Crystal record: MgCd4ZnSe6 (P3m1)

This crystal was built from MgCd4ZnTe6 (P3m1; itself made from CdTe by substitution) by replacing Te by Se.

Method
Structure relaxed by r2SCAN in our DFT code. Also run on that structure: the hybrid HSE06 (our DFT code).

Computing times, on virtual CPUs of a shared AMD EPYC server
Method | k-points | One run
r2SCAN (our DFT code) | 7×7×1 | 76 s on 1 CPU
GLLB-SC (GPAW) | 7×7×1 | not given
TASK (GPAW) | 7×7×1 | not given
HSE06 (our DFT code) | 4×4×1 | 67 s on 2 CPUs
N12-SX (VASP) | 4×4×1 | not given
One run is the wall time to compute the 12-atom cell from scratch, at fixed geometry with those k-points, plus any analysis of its bands, orbitals and charges, which differs between methods.

For the thermal conductivity, force constants were fitted to randomly displaced supercells, with k-meshes of their own, for the phonons' Boltzmann equation with three-phonon, four-phonon and isotope scattering. The crystal is perfect, ordered and at its 0 K volume, and conduction and scattering by electrons are left out. With r2SCAN or PBEsol, half of about 90 measured crystals came within a fifth and nine in ten within a factor of 2, not counting the softest and most anharmonic, for which no value is given. A random alloy can conduct several times less than an ordered one, and tens of times less if its masses differ widely. A learned potential lacks long-range dipole forces, and is typically 10 to 25% from DFT.

Structure
The crystal is trigonal (P3m1). Its primitive cell in extended XYZ format, in Å:
12
Lattice="4.2558 0 0 -2.1279 3.6857 0 0 0 20.9582" pbc="T T T"
Mg 2.128 1.229 10.455
Zn 0 2.457 20.951
Cd 2.128 1.229 3.395
Cd 0 2.457 7.004
Cd 0 2.457 13.991
Cd 2.128 1.229 17.595
Se 0 2.457 2.451
Se 2.128 1.229 6.046
Se 0 2.457 9.655
Se 2.128 1.229 13.031
Se 0 2.457 16.639
Se 2.128 1.229 20.254

Stability
At 0 K, r2SCAN finds no imaginary vibration at the zone centre, though PBEsol in our DFT code finds a vibration that is very soft or unstable.

Properties
Method | Band gap (eV) | Formation energy (eV/atom) | Volume per atom (Å³) | Mean lattice thermal conductivity at 300 K (W/(m K))
r2SCAN | 1.35 | −0.878 | 27.39 | 4.64
HSE06 | 1.81 | n/a | n/a | n/a

In r2SCAN the gap is direct; the valence edge is mainly Se p; the conduction edge is mainly Cd s and Se s. LDA in the program GPAW disagrees on the band gap, giving 0.58 eV. Local-orbital LDA in the program CP2K disagrees on the band gap, giving 0.66 eV.